Relaxed structures: Ag2InSeS2

Biaxial strain was applied to Ag2InSeS2 in the (001) plane. Positive strain is tensile. Indices refer to the conventional cell of the ordered crystal (Cc). The atoms and the rest of the lattice relaxed, so that the only stress is the imposed one.

Ag2InSeS2 (Cc), +1% biaxial strain in the (001) plane, relaxed in r2SCAN (VASP):
{"group": "Cc", "cell": {"a": 7.263, "b": 12.654, "c": 7.045, "beta": 111.15}, "sites": [["Ag", "4a", 0.0029, 0.0735, 0.9938], ["Ag", "4a", 0.0051, 0.2517, 0.4788], ["In", "4a", 0.4872, 0.0826, 0.4833], ["S", "4a", 0.1217, 0.4231, 0.3647], ["S", "4a", 0.1241, 0.0857, 0.3693], ["Se", "4a", 0.1219, 0.2471, 0.872]]}

Ag2InSeS2 (Cc), +1% biaxial strain in the (001) plane, relaxed in PBEsol (VASP):
{"group": "Cc", "cell": {"a": 7.195, "b": 12.485, "c": 6.992, "beta": 111.47}, "sites": [["Ag", "4a", 0.0012, 0.073, 0.9942], ["Ag", "4a", 0.0063, 0.2524, 0.4784], ["In", "4a", 0.487, 0.0836, 0.4826], ["S", "4a", 0.12, 0.0858, 0.3684], ["S", "4a", 0.1247, 0.4214, 0.3676], ["Se", "4a", 0.1238, 0.2443, 0.8707]]}

Ag2InSeS2 (Cc), +2% biaxial strain in the (001) plane, relaxed in r2SCAN (VASP):
{"group": "Cc", "cell": {"a": 7.334, "b": 12.779, "c": 6.992, "beta": 111.63}, "sites": [["Ag", "4a", 0.0026, 0.0729, 0.9901], ["Ag", "4a", 0.0034, 0.251, 0.4762], ["In", "4a", 0.4871, 0.0826, 0.4826], ["S", "4a", 0.1219, 0.4233, 0.3681], ["S", "4a", 0.1258, 0.086, 0.3705], ["Se", "4a", 0.122, 0.2475, 0.8743]]}

Ag2InSeS2 (Cc), +2% biaxial strain in the (001) plane, relaxed in PBEsol (VASP):
{"group": "Cc", "cell": {"a": 7.266, "b": 12.608, "c": 6.94, "beta": 111.99}, "sites": [["Ag", "4a", 0.0006, 0.0722, 0.9906], ["Ag", "4a", 0.0049, 0.252, 0.4759], ["In", "4a", 0.4868, 0.0837, 0.4815], ["S", "4a", 0.1215, 0.0863, 0.3697], ["S", "4a", 0.125, 0.4217, 0.3708], ["Se", "4a", 0.1241, 0.2445, 0.8733]]}

Ag2InSeS2 (Cc), +3% biaxial strain in the (001) plane, relaxed in r2SCAN (VASP):
{"group": "Cc", "cell": {"a": 7.406, "b": 12.904, "c": 6.944, "beta": 112.11}, "sites": [["Ag", "4a", 0.002, 0.2503, 0.474], ["Ag", "4a", 0.0025, 0.0723, 0.9868], ["In", "4a", 0.4869, 0.0825, 0.4818], ["S", "4a", 0.1221, 0.4236, 0.3711], ["S", "4a", 0.1273, 0.0862, 0.3715], ["Se", "4a", 0.1222, 0.2479, 0.8766]]}

Ag2InSeS2 (Cc), +3% biaxial strain in the (001) plane, relaxed in PBEsol (VASP):
{"group": "Cc", "cell": {"a": 7.338, "b": 12.732, "c": 6.891, "beta": 112.48}, "sites": [["Ag", "4a", 0.0001, 0.0715, 0.9873], ["Ag", "4a", 0.0038, 0.2518, 0.4738], ["In", "4a", 0.4865, 0.0838, 0.4803], ["S", "4a", 0.1229, 0.0867, 0.371], ["S", "4a", 0.1251, 0.422, 0.3736], ["Se", "4a", 0.1245, 0.2446, 0.8758]]}

Ag2InSeS2 (Cc), +3% biaxial strain in the (001) plane, other dimensions held, relaxed in r2SCAN (VASP):
{"group": "Cc", "cell": {"a": 7.406, "b": 12.904, "c": 7.128, "beta": 111.22}, "sites": [["Ag", "4a", 0.0033, 0.2493, 0.4789], ["Ag", "4a", 0.0053, 0.0747, 0.9935], ["In", "4a", 0.4868, 0.081, 0.4834], ["S", "4a", 0.1198, 0.423, 0.3638], ["S", "4a", 0.1266, 0.0845, 0.3697], ["Se", "4a", 0.121, 0.2495, 0.8726]]}

Ag2InSeS2 (Cc), +3% biaxial strain in the (001) plane, other dimensions held, relaxed in PBEsol (VASP):
{"group": "Cc", "cell": {"a": 7.338, "b": 12.732, "c": 7.078, "beta": 111.51}, "sites": [["Ag", "4a", 0.0026, 0.0742, 0.9938], ["Ag", "4a", 0.0047, 0.25, 0.478], ["In", "4a", 0.4869, 0.0822, 0.4829], ["S", "4a", 0.1223, 0.0846, 0.3687], ["S", "4a", 0.1233, 0.4209, 0.3674], ["Se", "4a", 0.1231, 0.2464, 0.8709]]}
